Relaxed structures: SnGe4SSe4

In SnGe4SSe4, every Ge atom was replaced by Zn or Pb. Each began in the structure of SnGe4SSe4, and the atoms and the lattice relaxed within its symmetry.

SnGe4SSe4 (C2/m), unstable to distortion according to a learned potential, relaxed in PBEsol (VASP):
{"group": "C2/m", "cell": {"a": 13.132, "b": 3.956, "c": 9.728, "beta": 119.52}, "sites": [["Ge", "4i", 0.0964, 0, 0.4053], ["Ge", "4i", 0.195, 0.5, 0.7867], ["S", "2d", 0, 0.5, 0.5], ["Se", "4i", 0.1095, 0, 0.8956], ["Se", "4i", 0.2011, 0.5, 0.3127], ["Sn", "2b", 0, 0.5, 0]]}
